Crystal record: CoAuInSb (P-1)

This crystal was built from CoAuInSb (Pmn21; itself made from NiGe by substitution) by rearranging the In and Sb atoms into a pattern of space group P1.

Method
We optimised the atoms and lattice with plane-wave r2SCAN in VASP, keeping the symmetry. For comparison we relaxed it with PBEsol (VASP) and the machine-learned potential PET-OMat-S.

Computing times, on virtual CPUs of a shared Intel Xeon server
Method | k-points | One run
r2SCAN (VASP) | 5×5×5 | not given
r2SCAN (GPAW) | 5×5×5 | 21 min on 8 CPUs
PBEsol (VASP) | 5×5×5 | not given
mBEEF (VASP) | 5×5×5 | not given
PET-OMat-S | n/a | under 1 s on 1 CPU
One run is the wall time to compute the 16-atom cell from scratch, at fixed geometry with those k-points, plus any analysis of its bands, orbitals and charges, which differs between methods.

The properties listed below are for a state with no moment on Co. The density of states is a broadened average over interpolated bands, and can be 20% or more from the value at the Fermi level itself.

Structure
The crystal is triclinic (P-1). Its primitive cell in POSCAR format:
CoAuInSb
1.0
-4.0305 5.3026 0.0259
-4.0382 -5.3086 0.0332
3.9801 -0.0021 7.3267
Co In Sb Au
4 4 4 4
Direct
0.9568 0.7152 0.2348
0.5432 0.2848 0.2652
0.75 0 0.75
0.25 0.5 0.75
0.2792 0.824 0.1004
0.2856 0.78 0.5754
0.2144 0.22 0.9246
0.2208 0.176 0.3996
0.7799 0.2885 0.0665
0.8273 0.2786 0.5869
0.6727 0.7214 0.9131
0.7201 0.7115 0.4335
0.4964 0.2491 0.7337
0.0036 0.7509 0.7663
0.25 0.5 0.25
0.75 0 0.25

Stability
At 0 K, PET-OMat-S finds no imaginary vibration in a supercell of 64 atoms. In r2SCAN another ordering, of space group Pmn21, lies 10 meV/atom lower.

Properties
Formation energy (eV/atom): r2SCAN gives 0.014, PBEsol gives −0.049, PET-OMat-S gives −0.018
Volume per atom (Å³): r2SCAN gives 19.68, PBEsol gives 19.27, PET-OMat-S gives 20.27
Bulk modulus (GPa): PET-OMat-S gives 90
Density of states within 0.4 eV of E_F (states/eV per atom): r2SCAN gives 0.54, PBEsol gives 0.59

It has no band gap in r2SCAN, and the states at the Fermi level are mainly Co d.